Computed properties of AgZnSbO4 (I-4)

AgZnSbO4 was derived from AgZnAsO4 (I-4) by replacing As by Sb.

HSE06: hybrid DFT (VASP), gave the structure
r2SCAN: meta-GGA DFT (VASP), relaxed for itself
SevenNet-0: machine-learned potential, relaxed for itself
SCAN: meta-GGA DFT (VASP), at the HSE06 geometry

Computing times, on virtual CPUs of a shared Intel Xeon server
Method | k-points | One run
HSE06 (VASP) | 3×3×3 | 7.3 min on 4 CPUs
r2SCAN (VASP) | 10×10×10 | 3.5 min on 8 CPUs
SCAN (VASP) | 10×10×10 | 16 min on 4 CPUs
OFR2 (VASP) | 10×10×10 | 2.5 min on 4 CPUs
Hartree-Fock (VASP) | 3×3×3 | 1.7 min on 16 CPUs
SevenNet-0 | n/a | under 1 s on 1 CPU
One run is the wall time to compute the 7-atom cell from scratch, at fixed geometry with those k-points, plus any analysis of its bands, orbitals and charges, which differs between methods. Semilocal runs correct the energies, forces and stresses of HSE06 (VASP) and Hartree-Fock (VASP) for a coarse k-mesh, and a single run's time leaves them out.

Spin-orbit coupling is left out of the properties listed below, though the crystal holds Sb. The HSE06 k-mesh is coarse, which can put its gap about 0.05 eV off.

The crystal is tetragonal, I-4 (No. 82), with a = 5.226 Å, c = 8.701 Å. Its sites are O 8g (0.330, 0.252, 0.119); Zn 2d (1/2, 0, 1/4); Sb 2b (0, 0, 1/2); Ag 2a (0, 0, 0). Zn has 4 O at 1.95 Å; Ag has 4 O at 2.40 Å; Sb has 4 O at 1.88 Å.

Band gap (eV): HSE06 gives 2.06, r2SCAN gives 0.64, SCAN gives 0.71
Formation energy (eV/atom): HSE06 gives −1.045, r2SCAN gives −1.135, SevenNet-0 gives −1.025
Volume per atom (Å³): HSE06 gives 16.97, r2SCAN gives 16.18, SevenNet-0 gives 17.11
Bulk modulus (GPa): SevenNet-0 gives 42
Harmonic-mean electron mass (m_e): r2SCAN gives 0.287

In HSE06 the gap is indirect. Hartree-Fock typically makes a semiconductor's gap 5.9 eV too wide. Hartree-Fock in the program VASP disagrees on the band gap, giving 11.01 eV. Local-orbital PBEsol in the program SIESTA has no result, as it relaxes the parent to another structure.

At 0 K, SevenNet-0 finds no imaginary vibration in a supercell of 56 atoms.